Relaxed structures: Sc2InN3

In Sc2InN3, every In atom was replaced by Al, Ga or Y. Each began in the structure of Sc2InN3, and the atoms and the lattice relaxed within its symmetry.

Sc2GaN3 (I4/mmm), held on the lattice of Sc2InN3, relaxed in PBEsol (VASP):
{"group": "I4/mmm", "cell": {"a": 3.202, "c": 13.684}, "sites": [["Ga", "2b", 0, 0, 0.5], ["N", "2a", 0, 0, 0], ["N", "4e", 0, 0, 0.3366], ["Sc", "4e", 0, 0, 0.1619]]}
